Relaxed structures: Al2Ga4P3As3

A uniaxial stress strained Al2Ga4P3As3 along [010]. Positive strain is tensile. Indices refer to the conventional cell of the ordered crystal (P1). On the hexagonal axes of the simpler crystal in which Ga and Al aren't told apart, [010] is of the type <10-10>. The atoms and the rest of the lattice relaxed, so that the only stress is the imposed one.

Al2Ga4P3As3 (P1), relaxed in r2SCAN+D3(BJ)-ATM:
12
Lattice="-3.3949 0.0001 5.8807 6.7905 -0.0003 0.0001 -1.1316 6.4058 -1.9603" pbc="T T T"
As 0.001 2.4 0.004
Ga 4.526 3.247 -0.004
P 4.527 5.605 -0.002
Ga 2.268 6.361 -0.004
As 3.395 2.399 1.959
Al 1.133 3.256 1.963
P 1.135 5.614 1.959
Al -1.133 6.358 1.962
As -0.001 2.394 3.918
Ga -2.265 3.247 3.922
P -2.265 5.605 3.923
Ga 2.264 6.362 3.922

Al2Ga4P3As3 (P1), -1% uniaxial strain along [010], relaxed in r2SCAN:
12
Lattice="-3.3736 0.0069 5.9197 6.7479 -0.0138 0 -1.1374 6.4406 -1.9732" pbc="T T T"
As 0 2.41 0.003
Ga 4.488 3.257 -0.003
P 4.491 5.622 -0.002
Ga 2.238 6.39 -0.003
As 3.371 2.402 1.972
Al 1.115 3.272 1.976
P 1.119 5.637 1.972
Al -1.142 6.396 1.975
As -0.002 2.405 3.945
Ga -2.26 3.271 3.948
P -2.259 5.636 3.949
Ga 2.235 6.392 3.947

Al2Ga4P3As3 (P1), -1% uniaxial strain along [010], relaxed in PBEsol:
12
Lattice="-3.3673 0.0074 5.911 6.7352 -0.0142 0 -1.1356 6.4314 -1.97" pbc="T T T"
As -0.001 2.404 0.002
Ga 4.479 3.254 -0.003
P 4.482 5.613 -0.004
Ga 2.234 6.379 -0.004
As 3.367 2.396 1.969
Al 1.113 3.271 1.974
P 1.12 5.633 1.969
Al -1.141 6.384 1.972
As -0.004 2.402 3.942
Ga -2.257 3.268 3.942
P -2.256 5.628 3.946
Ga 2.23 6.381 3.942

Al2Ga4P3As3 (P1), -1% uniaxial strain along [010], relaxed in r2SCAN+D3(BJ)-ATM:
12
Lattice="-3.3598 0.0074 5.8999 6.7203 -0.0149 0.0001 -1.1338 6.4187 -1.9667" pbc="T T T"
As 0 2.401 0.003
Ga 4.468 3.245 -0.003
P 4.472 5.602 -0.002
Ga 2.228 6.368 -0.003
As 3.357 2.392 1.965
Al 1.11 3.262 1.97
P 1.114 5.618 1.966
Al -1.139 6.374 1.968
As -0.002 2.396 3.932
Ga -2.252 3.26 3.934
P -2.251 5.617 3.936
Ga 2.224 6.369 3.934

Al2Ga4P3As3 (P1), -2% uniaxial strain along [010], relaxed in r2SCAN:
12
Lattice="-3.3395 0.0142 5.9393 6.6795 -0.0284 0 -1.1405 6.4526 -1.9798" pbc="T T T"
As -0.002 2.411 0.002
Ga 4.431 3.255 -0.002
P 4.437 5.619 -0.002
Ga 2.198 6.396 -0.003
As 3.334 2.395 1.978
Al 1.092 3.277 1.983
P 1.097 5.64 1.979
Al -1.148 6.41 1.982
As -0.004 2.407 3.959
Ga -2.249 3.283 3.96
P -2.245 5.647 3.962
Ga 2.195 6.398 3.96

Al2Ga4P3As3 (P1), -2% uniaxial strain along [010], relaxed in PBEsol:
12
Lattice="-3.3332 0.0152 5.9319 6.6669 -0.0297 0 -1.1397 6.4441 -1.9769" pbc="T T T"
As -0.002 2.405 0.001
Ga 4.422 3.252 -0.001
P 4.427 5.61 -0.005
Ga 2.193 6.386 -0.003
As 3.329 2.389 1.976
Al 1.089 3.275 1.981
P 1.098 5.637 1.976
Al -1.149 6.399 1.979
As -0.005 2.404 3.956
Ga -2.247 3.281 3.955
P -2.243 5.64 3.96
Ga 2.189 6.388 3.956

Al2Ga4P3As3 (P1), -2% uniaxial strain along [010], relaxed in r2SCAN+D3(BJ)-ATM:
12
Lattice="-3.3258 0.0149 5.9199 6.6522 -0.0298 0 -1.1373 6.4307 -1.9733" pbc="T T T"
As -0.002 2.402 0.002
Ga 4.412 3.243 -0.002
P 4.418 5.599 -0.003
Ga 2.187 6.374 -0.003
As 3.32 2.385 1.972
Al 1.087 3.266 1.976
P 1.092 5.622 1.972
Al -1.146 6.388 1.975
As -0.004 2.398 3.946
Ga -2.241 3.272 3.947
P -2.237 5.628 3.95
Ga 2.184 6.376 3.947

Al2Ga4P3As3 (P1), -3% uniaxial strain along [010], relaxed in r2SCAN:
12
Lattice="-3.3054 0.022 5.9604 6.6114 -0.044 0 -1.1448 6.4642 -1.9868" pbc="T T T"
As -0.003 2.412 0.002
Ga 4.374 3.251 -0.001
P 4.382 5.615 -0.003
Ga 2.157 6.402 -0.002
As 3.297 2.387 1.985
Al 1.068 3.281 1.99
P 1.075 5.643 1.986
Al -1.156 6.424 1.989
As -0.006 2.408 3.974
Ga -2.238 3.295 3.973
P -2.232 5.658 3.977
Ga 2.153 6.404 3.973

Al2Ga4P3As3 (P1), -3% uniaxial strain along [010], relaxed in PBEsol:
12
Lattice="-3.2992 0.0233 5.954 6.5989 -0.0458 -0.0001 -1.1444 6.4564 -1.9842" pbc="T T T"
As -0.004 2.407 0
Ga 4.365 3.248 0
P 4.372 5.606 -0.005
Ga 2.151 6.392 -0.003
As 3.292 2.381 1.983
Al 1.064 3.28 1.988
P 1.075 5.64 1.984
Al -1.157 6.414 1.987
As -0.007 2.405 3.972
Ga -2.236 3.294 3.969
P -2.23 5.652 3.975
Ga 2.147 6.394 3.97

Al2Ga4P3As3 (P1), -3% uniaxial strain along [010], relaxed in r2SCAN+D3(BJ)-ATM:
12
Lattice="-3.2919 0.0229 5.9413 6.5843 -0.0457 0 -1.142 6.4424 -1.9804" pbc="T T T"
As -0.003 2.403 0.002
Ga 4.355 3.239 -0.001
P 4.363 5.594 -0.003
Ga 2.146 6.379 -0.003
As 3.283 2.377 1.979
Al 1.063 3.27 1.983
P 1.07 5.625 1.979
Al -1.154 6.402 1.982
As -0.006 2.399 3.961
Ga -2.23 3.285 3.961
P -2.224 5.64 3.964
Ga 2.142 6.382 3.961

Al2Ga4P3As3 (P1), -3% uniaxial strain along [010], other dimensions held, relaxed in r2SCAN:
12
Lattice="-3.3053 0.0006 5.9027 6.6116 0.0004 0.0002 -1.1012 6.4253 -1.9668" pbc="T T T"
As 0.014 2.399 0.003
Ga 4.397 3.265 -0.001
P 4.418 5.617 -0.002
Ga 2.199 6.386 -0.002
As 3.315 2.398 1.967
Al 1.092 3.274 1.971
P 1.114 5.626 1.967
Al -1.114 6.385 1.97
As 0.013 2.396 3.935
Ga -2.215 3.265 3.936
P -2.196 5.616 3.939
Ga 2.195 6.388 3.937

Al2Ga4P3As3 (P1), -3% uniaxial strain along [010], other dimensions held, relaxed in PBEsol:
12
Lattice="-3.2992 0.0003 5.8916 6.5991 0 0.0001 -1.0994 6.4187 -1.9636" pbc="T T T"
As 0.014 2.394 0.001
Ga 4.389 3.264 -0.001
P 4.409 5.61 -0.005
Ga 2.194 6.378 -0.004
As 3.311 2.393 1.962
Al 1.089 3.274 1.967
P 1.115 5.624 1.963
Al -1.114 6.376 1.966
As 0.012 2.392 3.93
Ga -2.212 3.264 3.928
P -2.193 5.609 3.934
Ga 2.191 6.38 3.929

Al2Ga4P3As3 (P1), -3% uniaxial strain along [010], other dimensions held, relaxed in r2SCAN+D3(BJ)-ATM:
12
Lattice="-3.2901 -0.0011 5.8807 6.5845 -0.0021 0.0021 -1.0997 6.4057 -1.9633" pbc="T T T"
As 0.014 2.39 0.002
Ga 4.378 3.254 -0.002
P 4.398 5.597 -0.004
Ga 2.187 6.365 -0.005
As 3.301 2.387 1.959
Al 1.086 3.263 1.963
P 1.108 5.607 1.958
Al -1.112 6.364 1.96
As 0.013 2.384 3.92
Ga -2.206 3.254 3.92
P -2.187 5.597 3.922
Ga 2.185 6.365 3.92
